Relaxed structures: Zr3HfO8

One point defect at a time was put into Zr3HfO8: O vacancy (site 1 of 4); Zr-on-Hf antisite. The perfect cell has 48 atoms. Its lattice was held, and the atoms relaxed.

A neutral O vacancy (site 1 of 4) in Zr3HfO8 (P-4m2), 48-atom cell, relaxed in PBEsol (VASP):
47
Lattice="0 7.1558 0 -7.1558 0 0 3.5779 3.5779 10.3302" pbc="T T T"
Hf -3.578 0.024 0.013
Hf -3.578 3.554 0.013
O -5.392 3.499 1.032
O -1.764 3.499 1.032
O -5.392 7.234 1.032
O -1.764 7.234 1.032
O -3.578 1.789 1.523
O -3.578 5.367 1.523
O 0 5.367 1.502
Zr -5.42 1.789 2.54
Zr -1.736 1.789 2.54
Zr -5.373 5.367 2.601
Zr -1.783 5.367 2.601
O -5.371 3.586 3.62
O -1.784 3.586 3.62
O -5.371 7.147 3.62
O -1.784 7.147 3.62
O -3.578 1.789 4.144
O 0 1.789 4.052
O -3.578 5.367 4.131
O 0 5.367 4.106
Zr -3.578 3.561 5.164
Zr 0 3.572 5.151
Zr -3.578 7.173 5.164
Zr 0 7.162 5.151
O -1.784 3.579 6.212
O 1.784 3.579 6.212
O -1.784 7.154 6.212
O 1.784 7.154 6.212
O 0 5.367 6.693
O -3.578 8.945 6.714
O 0 8.945 6.678
O -3.578 5.367 6.76
Zr -1.775 5.367 7.758
Zr 1.775 5.367 7.758
Zr -1.782 8.945 7.752
Zr 1.782 8.945 7.752
O -1.78 3.577 8.808
O 1.78 3.577 8.808
O -1.78 7.157 8.808
O 1.78 7.157 8.808
O 0 5.367 9.287
O -3.578 8.945 9.272
O 0 8.945 9.316
O -3.578 5.367 9.409
Hf -3.578 7.182 10.323
Hf -3.578 10.708 10.323

A neutral Zr-on-Hf antisite in Zr3HfO8 (P-4m2), 48-atom cell, relaxed in PBEsol (VASP):
{"group": "I-4m2", "cell": {"a": 7.156, "c": 20.66}, "sites": [["Hf", "2b", 0, 0, 0.5], ["Hf", "4f", 0, 0.5, 0.0003], ["O", "8i", 0, 0.2477, 0.5737], ["O", "8i", 0, 0.2494, 0.8244], ["O", "8i", 0, 0.2494, 0.3245], ["O", "8i", 0, 0.2503, 0.1992], ["O", "8i", 0, 0.2503, 0.6991], ["O", "8i", 0, 0.2505, 0.0739], ["O", "8i", 0, 0.2506, 0.4501], ["O", "8i", 0, 0.2522, 0.9496], ["Zr", "2a", 0, 0, 0], ["Zr", "2c", 0, 0.5, 0.25], ["Zr", "2d", 0, 0.5, 0.75], ["Zr", "4e", 0, 0, 0.2499], ["Zr", "16j", 0.2496, 0.2498, 0.6247]]}
